Relaxed structures: PtS

In PtS, one Pt atom in 16 (site 2 of 3) was replaced by Cu, Ag or Sb. All runs used one cell of 32 atoms, in which the atoms and the lattice relaxed.

PtS (P42/m), relaxed in r2SCAN+rVV10:
{"group": "P4_2/m", "cell": {"a": 6.425, "c": 6.597}, "sites": [["Pt", "2c", 0, 0.5, 0], ["Pt", "2e", 0, 0, 0.25], ["Pt", "4j", 0.2559, 0.5285, 0.5], ["S", "8k", 0.1941, 0.3069, 0.2272]]}

Cu substituting for Pt (site 2 of 3) in PtS (P42/m), 1 in 16, relaxed in r2SCAN:
{"group": "I-4", "cell": {"a": 9.126, "c": 13.222}, "sites": [["Cu", "2a", 0, 0, 0], ["Pt", "2b", 0, 0, 0.5], ["Pt", "4e", 0, 0, 0.2497], ["Pt", "8g", 0.1062, 0.3626, 0.6246], ["Pt", "8g", 0.1068, 0.3646, 0.1249], ["Pt", "8g", 0.2492, 0.7504, 0.1248], ["S", "8g", 0.0561, 0.7487, 0.011], ["S", "8g", 0.0567, 0.7497, 0.2381], ["S", "8g", 0.0574, 0.7497, 0.5116], ["S", "8g", 0.0575, 0.7494, 0.7391]]}

Cu substituting for Pt (site 2 of 3) in PtS (P42/m), 1 in 16, relaxed in PBEsol:
{"group": "I-4", "cell": {"a": 9.042, "c": 13.151}, "sites": [["Cu", "2a", 0, 0, 0], ["Pt", "2b", 0, 0, 0.5], ["Pt", "4e", 0, 0, 0.2508], ["Pt", "8g", 0.1075, 0.3659, 0.125], ["Pt", "8g", 0.1077, 0.3643, 0.6246], ["Pt", "8g", 0.249, 0.2493, 0.8753], ["S", "8g", 0.0546, 0.7499, 0.0112], ["S", "8g", 0.0557, 0.7496, 0.2381], ["S", "8g", 0.056, 0.7492, 0.5117], ["S", "8g", 0.0561, 0.7491, 0.7386]]}

Cu substituting for Pt (site 2 of 3) in PtS (P42/m), 1 in 16, relaxed in r2SCAN+rVV10:
{"group": "I-4", "cell": {"a": 9.088, "c": 13.185}, "sites": [["Cu", "2a", 0, 0, 0], ["Pt", "2b", 0, 0, 0.5], ["Pt", "4e", 0, 0, 0.2499], ["Pt", "8g", 0.1066, 0.3631, 0.6246], ["Pt", "8g", 0.107, 0.3649, 0.125], ["Pt", "8g", 0.2493, 0.7506, 0.1247], ["S", "8g", 0.0556, 0.7493, 0.0108], ["S", "8g", 0.0563, 0.7496, 0.2383], ["S", "8g", 0.057, 0.7496, 0.5114], ["S", "8g", 0.057, 0.7493, 0.7392]]}

Ag substituting for Pt (site 2 of 3) in PtS (P42/m), 1 in 16, relaxed in r2SCAN:
{"group": "I-4", "cell": {"a": 9.198, "c": 13.2}, "sites": [["Ag", "2a", 0, 0, 0], ["Pt", "2b", 0, 0, 0.5], ["Pt", "4e", 0, 0, 0.2479], ["Pt", "8g", 0.1014, 0.3605, 0.625], ["Pt", "8g", 0.1073, 0.3671, 0.1249], ["Pt", "8g", 0.247, 0.2514, 0.3748], ["S", "8g", 0.0562, 0.7499, 0.2377], ["S", "8g", 0.0584, 0.7365, 0.0112], ["S", "8g", 0.0593, 0.7499, 0.7409], ["S", "8g", 0.0596, 0.7521, 0.512]]}

Ag substituting for Pt (site 2 of 3) in PtS (P42/m), 1 in 16, relaxed in PBEsol:
{"group": "I-4", "cell": {"a": 9.111, "c": 13.128}, "sites": [["Ag", "2a", 0, 0, 0], ["Pt", "2b", 0, 0, 0.5], ["Pt", "4e", 0, 0, 0.2487], ["Pt", "8g", 0.1029, 0.3622, 0.6252], ["Pt", "8g", 0.1079, 0.3687, 0.1251], ["Pt", "8g", 0.2474, 0.2512, 0.3748], ["S", "8g", 0.0551, 0.7497, 0.2376], ["S", "8g", 0.0569, 0.7378, 0.0115], ["S", "8g", 0.058, 0.7497, 0.7404], ["S", "8g", 0.0582, 0.7516, 0.5122]]}

Ag substituting for Pt (site 2 of 3) in PtS (P42/m), 1 in 16, relaxed in r2SCAN+rVV10:
{"group": "I-4", "cell": {"a": 9.158, "c": 13.162}, "sites": [["Ag", "2a", 0, 0, 0], ["Pt", "2b", 0, 0, 0.5], ["Pt", "4e", 0, 0, 0.248], ["Pt", "8g", 0.1017, 0.361, 0.6251], ["Pt", "8g", 0.1075, 0.3674, 0.125], ["Pt", "8g", 0.2472, 0.2514, 0.3748], ["S", "8g", 0.0558, 0.7498, 0.2379], ["S", "8g", 0.0578, 0.7371, 0.011], ["S", "8g", 0.0589, 0.7498, 0.7409], ["S", "8g", 0.0592, 0.7519, 0.5119]]}

Sb substituting for Pt (site 2 of 3) in PtS (P42/m), 1 in 16, relaxed in r2SCAN:
32
Lattice="-6.5581 6.5669 0 -6.5703 -6.5791 0 6.5642 0.0061 6.5876" pbc="T T T"
Pt -6.511 -3.265 0.002
Pt -9.551 -1.737 0.006
Pt -3.128 -1.725 0.008
Pt -10.012 1.709 0.008
Pt -3.59 1.721 0.006
Pt -6.629 3.249 0.002
Sb -0.006 -0.002 1.195
S -5.169 -4.38 1.52
S -1.414 -2.203 1.52
S -7.777 -2.035 1.506
S -5.363 2.019 1.506
Pt -6.57 -0.008 1.672
S -4.552 -1.222 1.821
S -8.588 1.206 1.821
S -2.2 1.386 1.796
S -4.37 5.177 1.796
Pt -1.729 -3.575 3.32
Pt -4.853 -3.008 3.32
Pt -3.305 0.038 3.312
Pt -1.709 3.095 3.299
Pt -4.861 3.467 3.299
Pt -3.265 6.525 3.312
S -2.078 -5.33 4.839
S -4.504 -1.253 4.839
S 2 -1.266 4.788
S -2.012 1.262 4.788
Pt -0.006 -0.002 4.896
S -1.234 -2.049 5.06
Pt -6.57 -0.008 5.054
S -5.274 2.037 5.096
S 1.222 2.045 5.06
S -1.296 4.526 5.096

Sb substituting for Pt (site 2 of 3) in PtS (P42/m), 1 in 16, relaxed in PBEsol:
32
Lattice="-6.485 6.5035 0 -6.4995 -6.518 0 6.4923 0.0073 6.5638" pbc="T T T"
Pt -6.443 -3.243 0.006
Pt -9.47 -1.73 0.008
Pt -3.106 -1.713 0.007
Pt -9.891 1.694 0.007
Pt -3.526 1.712 0.008
Pt -6.553 3.225 0.006
Sb -0.006 -0.002 1.115
S -5.108 -4.355 1.516
S -1.404 -2.167 1.516
S -7.703 -2.014 1.503
S -5.293 1.996 1.503
Pt -6.498 -0.009 1.672
S -4.505 -1.226 1.818
S -8.491 1.207 1.818
S -2.158 1.375 1.801
S -4.339 5.124 1.801
Pt -1.719 -3.517 3.314
Pt -4.793 -3.005 3.314
Pt -3.26 0.03 3.302
Pt -1.694 3.077 3.292
Pt -4.803 3.422 3.292
Pt -3.236 6.469 3.302
S -2.054 -5.269 4.81
S -4.457 -1.253 4.81
S 1.97 -1.261 4.774
S -1.982 1.257 4.774
Pt -0.006 -0.002 4.912
Pt -6.498 -0.009 4.991
S -1.231 -2.025 5.056
S -5.208 2.007 5.075
S 1.219 2.021 5.056
S -1.289 4.493 5.075

Sb substituting for Pt (site 2 of 3) in PtS (P42/m), 1 in 16, relaxed in r2SCAN+rVV10:
32
Lattice="-6.5406 6.5412 0 -6.5469 -6.5475 0 6.5437 0.0031 6.5557" pbc="T T T"
Pt -3.127 -1.713 0.004
Pt -9.972 1.703 0.004
Sb -0.006 -0.002 1.343
S -5.142 -4.353 1.509
S -1.416 -2.199 1.509
S -7.751 -2.017 1.49
S -5.348 2.006 1.49
Pt -6.55 -0.005 1.649
S -4.541 -1.21 1.806
S -8.558 1.199 1.806
S -2.198 1.397 1.782
S -4.354 5.141 1.782
Pt -1.723 -3.565 3.3
Pt -4.836 -2.986 3.3
Pt -3.303 0.049 3.292
Pt -1.707 3.106 3.28
Pt -4.846 3.431 3.28
Pt -3.25 6.488 3.292
S -2.058 -5.314 4.823
S 1.994 -1.272 4.757
S -4.501 -1.238 4.823
Pt -0.006 -0.002 4.825
S -2.006 1.268 4.757
S -1.231 -2.037 5.017
S 1.219 2.033 5.017
Pt -6.55 -0.005 5.067
S -5.264 2.014 5.078
S -1.289 4.523 5.078
Pt 0.055 -3.241 6.552
Pt -2.976 -1.721 6.552
Pt 2.965 1.717 6.552
Pt -0.067 3.237 6.552
